Relaxed structures: V3MoNi8

Shear strain was applied to V3MoNi8 between [001] and [010]. The strain is the decrease of the right angle between them, in hundredths of a radian. Indices refer to the conventional cell of the ordered crystal (C2/m). Only the atoms relaxed in the strained cells.

V3MoNi8 (C2/m), +1.2% shear strain between [001] and [010], relaxed in PBEsol (VASP):
{"group": "P-1", "cell": {"a": 3.556, "b": 4.344, "c": 9.708, "alpha": 90.15, "beta": 99.92, "gamma": 113.94}, "sites": [["Mo", "1a", 0, 0, 0], ["Ni", "2i", 0.0017, 0.6683, 0.3356], ["Ni", "2i", 0.2472, 0.5796, 0.9141], ["Ni", "2i", 0.2506, 0.9191, 0.5819], ["Ni", "2i", 0.4994, 0.8284, 0.1713], ["V", "1h", 0.5, 0.5, 0.5], ["V", "2i", 0.2508, 0.2492, 0.2534]]}

V3MoNi8 (C2/m), +2.4% shear strain between [001] and [010], relaxed in PBEsol (VASP):
{"group": "P-1", "cell": {"a": 3.556, "b": 4.338, "c": 9.69, "alpha": 90.44, "beta": 99.31, "gamma": 113.76}, "sites": [["Mo", "1a", 0, 0, 0], ["Ni", "2i", 0.0015, 0.6683, 0.3356], ["Ni", "2i", 0.2476, 0.5796, 0.9141], ["Ni", "2i", 0.2506, 0.919, 0.5819], ["Ni", "2i", 0.499, 0.8284, 0.1713], ["V", "1h", 0.5, 0.5, 0.5], ["V", "2i", 0.2504, 0.2492, 0.2534]]}

V3MoNi8 (C2/m), +3.6% shear strain between [001] and [010], relaxed in PBEsol (VASP):
{"group": "P-1", "cell": {"a": 3.556, "b": 4.332, "c": 9.671, "alpha": 90.74, "beta": 98.69, "gamma": 113.58}, "sites": [["Mo", "1a", 0, 0, 0], ["Ni", "2i", 0.0013, 0.6683, 0.3356], ["Ni", "2i", 0.2479, 0.5796, 0.9141], ["Ni", "2i", 0.2507, 0.919, 0.5819], ["Ni", "2i", 0.4985, 0.8285, 0.1713], ["V", "1h", 0.5, 0.5, 0.5], ["V", "2i", 0.25, 0.2492, 0.2534]]}
